Relaxed structures: Ag2Se

In Ag2Se, every Se atom was replaced by S or Te. Each began in the structure of Ag2Se, and the atoms and the lattice relaxed within its symmetry.

Ag2Se (P212121), relaxed in r2SCAN (VASP):
{"group": "P2_12_12_1", "cell": {"a": 4.449, "b": 7.067, "c": 7.674}, "sites": [["Ag", "4a", 0.0189, 0.2314, 0.3754], ["Ag", "4a", 0.1868, 0.6182, 0.556], ["Se", "4a", 0.1209, 0.993, 0.6624]]}

Ag2Se (P212121), relaxed in SOGGA (VASP) (doubtful: it relaxed to a cell whose proportions differ from the given one's by over 8%):
{"group": "P2_12_12_1", "cell": {"a": 4.516, "b": 6.871, "c": 7.211}, "sites": [["Ag", "4a", 0.0075, 0.2302, 0.372], ["Ag", "4a", 0.1824, 0.6217, 0.5375], ["Se", "4a", 0.1203, 0.9944, 0.6732]]}

Ag2S (P212121), relaxed in SOGGA (VASP):
{"group": "P2_12_12_1", "cell": {"a": 4.345, "b": 6.709, "c": 7.022}, "sites": [["Ag", "4a", 0.0076, 0.228, 0.361], ["Ag", "4a", 0.1599, 0.6148, 0.5389], ["S", "4a", 0.1206, 0.9954, 0.6623]]}

Ag2Te (P212121), relaxed in SOGGA (VASP):
{"group": "P2_12_12_1", "cell": {"a": 4.437, "b": 7.421, "c": 7.866}, "sites": [["Ag", "4a", 0.0279, 0.707, 0.1123], ["Ag", "4a", 0.2285, 0.3469, 0.077], ["Te", "4a", 0.1142, 0.9999, 0.681]]}

Ag2S (P212121), held on the lattice of Ag2Se, relaxed in r2SCAN (VASP):
{"group": "P2_12_12_1", "cell": {"a": 4.449, "b": 7.068, "c": 7.672}, "sites": [["Ag", "4a", 0.0109, 0.7351, 0.1186], ["Ag", "4a", 0.1813, 0.622, 0.5774], ["S", "4a", 0.1003, 0.9927, 0.6432]]}

Ag2S (P212121), held on the lattice of Ag2Se, relaxed in PBEsol (VASP):
{"group": "P2_12_12_1", "cell": {"a": 4.504, "b": 6.917, "c": 7.338}, "sites": [["Ag", "4a", 0.0105, 0.7347, 0.1189], ["Ag", "4a", 0.186, 0.6239, 0.5673], ["S", "4a", 0.1074, 0.9928, 0.6515]]}

Ag2S (P212121), held on the lattice of Ag2Se, relaxed in SOGGA (VASP) (doubtful: it relaxed to a cell whose proportions differ from the given one's by over 8%):
{"group": "P2_12_12_1", "cell": {"a": 4.517, "b": 6.871, "c": 7.21}, "sites": [["Ag", "4a", 0.001, 0.7305, 0.1278], ["Ag", "4a", 0.1724, 0.6199, 0.5542], ["S", "4a", 0.1174, 0.9938, 0.6545]]}
